Relaxed structures: Ti2Fe2RhPdAl2

In Ti2Fe2RhPdAl2, every Ti atom was replaced by Zr or Hf. Each began in the structure of Ti2Fe2RhPdAl2, and the atoms and the lattice relaxed within its symmetry.

Ti2Fe2RhPdAl2 (P-4m2), spin-polarized, relaxed in rVV10 (our DFT code):
{"group": "P-4m2", "cell": {"a": 4.261, "c": 6.042}, "sites": [["Al", "2g", 0, 0.5, 0.7497], ["Fe", "1a", 0, 0, 0], ["Fe", "1c", 0.5, 0.5, 0.5], ["Pd", "1d", 0, 0, 0.5], ["Rh", "1b", 0.5, 0.5, 0], ["Ti", "2g", 0, 0.5, 0.245]]}

Ti2Fe2RhPdAl2 (P-4m2), spin-polarized, relaxed in r2SCAN (our DFT code) (doubtful):
{"group": "P-4m2", "cell": {"a": 4.223, "c": 6.001}, "sites": [["Al", "2g", 0, 0.5, 0.7498], ["Fe", "1a", 0, 0, 0], ["Fe", "1c", 0.5, 0.5, 0.5], ["Pd", "1d", 0, 0, 0.5], ["Rh", "1b", 0.5, 0.5, 0], ["Ti", "2g", 0, 0.5, 0.2446]]}

Zr2Fe2RhPdAl2 (P-4m2), held on the lattice of Ti2Fe2RhPdAl2, relaxed in PBEsol (GPAW):
{"group": "P-4m2", "cell": {"a": 4.2, "c": 5.958}, "sites": [["Al", "2g", 0, 0.5, 0.7508], ["Fe", "1a", 0, 0, 0], ["Fe", "1c", 0.5, 0.5, 0.5], ["Pd", "1d", 0, 0, 0.5], ["Rh", "1b", 0.5, 0.5, 0], ["Zr", "2g", 0, 0.5, 0.2486]]}

Zr2Fe2RhPdAl2 (P-4m2), held on the lattice of Ti2Fe2RhPdAl2, relaxed in rVV10 (our DFT code):
{"group": "P-4m2", "cell": {"a": 4.261, "c": 6.042}, "sites": [["Al", "2g", 0, 0.5, 0.7511], ["Fe", "1a", 0, 0, 0], ["Fe", "1c", 0.5, 0.5, 0.5], ["Pd", "1d", 0, 0, 0.5], ["Rh", "1b", 0.5, 0.5, 0], ["Zr", "2g", 0, 0.5, 0.2485]]}

Zr2Fe2RhPdAl2 (P-4m2), held on the lattice of Ti2Fe2RhPdAl2, relaxed in r2SCAN (our DFT code):
{"group": "P-4m2", "cell": {"a": 4.223, "c": 5.999}, "sites": [["Al", "2g", 0, 0.5, 0.7511], ["Fe", "1a", 0, 0, 0], ["Fe", "1c", 0.5, 0.5, 0.5], ["Pd", "1d", 0, 0, 0.5], ["Rh", "1b", 0.5, 0.5, 0], ["Zr", "2g", 0, 0.5, 0.2487]]}
